Relaxed structures: SrAg6F8

In SrAg6F8, every Ag atom was replaced by Li, K or Cu. Each began in the structure of SrAg6F8, and the atoms and the lattice relaxed within its symmetry.

SrLi6F8 (R-3), relaxed in PBEsol (VASP):
{"group": "R-3", "cell": {"a": 8.226, "c": 8.103}, "sites": [["F", "6c", 0, 0, 0.3125], ["F", "18f", 0.0251, 0.4113, 0.7744], ["Li", "18f", 0.0312, 0.2352, 0.632], ["Sr", "3a", 0, 0, 0]]}

SrK6F8 (R-3), relaxed in PBEsol (VASP):
{"group": "R-3", "cell": {"a": 10.675, "c": 8.552}, "sites": [["F", "6c", 0, 0, 0.2958], ["F", "18f", 0.0716, 0.2534, 0.1194], ["K", "18f", 0.0219, 0.2388, 0.6751], ["Sr", "3a", 0, 0, 0]]}

SrCu6F8 (R-3), relaxed in PBEsol (VASP):
{"group": "R-3", "cell": {"a": 8.48, "c": 8.854}, "sites": [["Cu", "18f", 0.0155, 0.8049, 0.3997], ["F", "6c", 0, 0, 0.2806], ["F", "18f", 0.01, 0.2782, 0.106], ["Sr", "3a", 0, 0, 0]]}
